Relaxed structures: Si3C

The amount of P in Si3C was varied, by putting it in place of one C atom in cells of 36 and 16 atoms. In each cell the atoms and the lattice relaxed.

P substituting for C in Si3C (P3m1), 11.1% P, relaxed in PBE (VASP):
{"group": "R3m", "cell": {"a": 10.432, "c": 17.692}, "sites": [["C", "3a", 0, 0, 0.4758], ["C", "3a", 0, 0, 0.8124], ["C", "18c", 0.0078, 0.3378, 0.4787], ["P", "3a", 0, 0, 0.1469], ["Si", "3a", 0, 0, 0.0196], ["Si", "3a", 0, 0, 0.3655], ["Si", "3a", 0, 0, 0.7027], ["Si", "9b", 0.205, 0.41, 0.8474], ["Si", "9b", 0.218, 0.4361, 0.6414], ["Si", "9b", 0.2193, 0.4387, 0.9798], ["Si", "9b", 0.22, 0.11, 0.5083], ["Si", "9b", 0.2211, 0.1106, 0.6426], ["Si", "9b", 0.2219, 0.1109, 0.8421], ["Si", "18c", 0.0002, 0.3307, 0.7033]]}

P substituting for C in Si3C (P3m1), 25% P, relaxed in PBE (VASP):
16
Lattice="-3.5576 0.0141 5.8836 3.5576 0.0141 5.8836 3.5576 6.2131 0.0142" pbc="T T T"
Si 1.537 1.208 2.731
Si 3.558 4.109 2.863
C 1.695 3.08 3.312
C 0 0.144 3.354
Si 1.748 3.116 5.237
Si 0 0.05 5.306
Si 3.558 4.135 6.146
Si -1.772 1.103 6.287
Si 1.772 1.103 6.287
Si 0 4.051 6.365
Si 3.558 3.875 8.529
Si 2.021 1.222 8.615
C 1.863 3.094 9.196
P 3.558 6.223 9.201
Si 1.809 3.13 11.12
Si 3.558 6.175 11.459

P substituting for C in Si3C (P3m1), 25% P, relaxed in r2SCAN (VASP):
16
Lattice="-3.5399 0.0147 5.8599 3.5399 0.0147 5.8599 3.5399 6.1837 0.0148" pbc="T T T"
Si 1.535 1.198 2.717
Si 3.54 4.082 2.835
C 0 0.148 3.338
C 1.688 3.062 3.301
Si 1.742 3.102 5.221
Si 0 0.047 5.282
Si 3.54 4.117 6.125
Si -1.757 1.097 6.262
Si 1.757 1.097 6.262
Si 0 4.04 6.329
Si 3.54 3.862 8.498
Si 2.005 1.213 8.577
C 1.852 3.077 9.161
P 3.54 6.194 9.177
Si 1.797 3.117 11.08
Si 3.54 6.158 11.42

P substituting for C in Si3C (P3m1), 25% P, relaxed in LDA (CP2K):
16
Lattice="-3.4916 0.0105 5.8188 3.4916 0.0105 5.8188 3.4916 6.084 0.0105" pbc="T T T"
Si 1.52 1.175 2.696
Si 3.492 4.035 2.813
C 0 0.105 3.303
C 1.679 3.027 3.275
Si 0 0.038 5.231
Si 1.724 3.052 5.172
Si 3.492 4.048 6.101
Si -1.729 1.078 6.221
Si 1.729 1.078 6.221
Si 0 3.953 6.296
Si 3.492 3.802 8.442
Si 1.972 1.185 8.515
C 1.813 3.037 9.094
P 3.492 6.09 9.109
Si 1.768 3.063 10.991
Si 3.492 6.041 11.336
